Relaxed structures: BiRhF6

In BiRhF6, every Bi atom was replaced by P, As, Sb or La. Each began in the structure of BiRhF6, and the atoms and the lattice relaxed within its symmetry.

BiRhF6 (R-3), relaxed in WC (GPAW):
{"group": "R-3", "cell": {"a": 5.351, "c": 14.808}, "sites": [["Bi", "3a", 0, 0, 0], ["F", "18f", 0.0058, 0.3036, 0.5788], ["Rh", "3b", 0, 0, 0.5]]}

PRhF6 (R-3), spin-polarized, relaxed in WC (GPAW):
{"group": "R-3", "cell": {"a": 5.113, "c": 13.774}, "sites": [["F", "18f", 0.0183, 0.7477, 0.9316], ["P", "3a", 0, 0, 0], ["Rh", "3b", 0, 0, 0.5]]}

AsRhF6 (R-3), relaxed in PBEsol (VASP):
{"group": "R-3", "cell": {"a": 5.121, "c": 13.943}, "sites": [["As", "3a", 0, 0, 0], ["F", "18f", 0.0065, 0.3656, 0.2493], ["Rh", "3b", 0, 0, 0.5]]}

AsRhF6 (R-3), relaxed in WC (GPAW):
{"group": "R-3", "cell": {"a": 5.185, "c": 13.971}, "sites": [["As", "3a", 0, 0, 0], ["F", "18f", 0.0047, 0.371, 0.2497], ["Rh", "3b", 0, 0, 0.5]]}

SbRhF6 (R-3), relaxed in WC (GPAW):
{"group": "R-3", "cell": {"a": 5.437, "c": 14.473}, "sites": [["F", "18f", 0.017, 0.3892, 0.2471], ["Rh", "3b", 0, 0, 0.5], ["Sb", "3a", 0, 0, 0]]}

LaRhF6 (R-3), relaxed in WC (GPAW):
{"group": "R-3", "cell": {"a": 5.731, "c": 14.951}, "sites": [["F", "18f", 0.0302, 0.4148, 0.2439], ["La", "3a", 0, 0, 0], ["Rh", "3b", 0, 0, 0.5]]}

LaRhF6 (R-3), relaxed in r2SCAN (our DFT code):
{"group": "R-3", "cell": {"a": 5.315, "c": 15.216}, "sites": [["F", "18f", 0.0119, 0.7073, 0.4227], ["La", "3a", 0, 0, 0], ["Rh", "3b", 0, 0, 0.5]]}
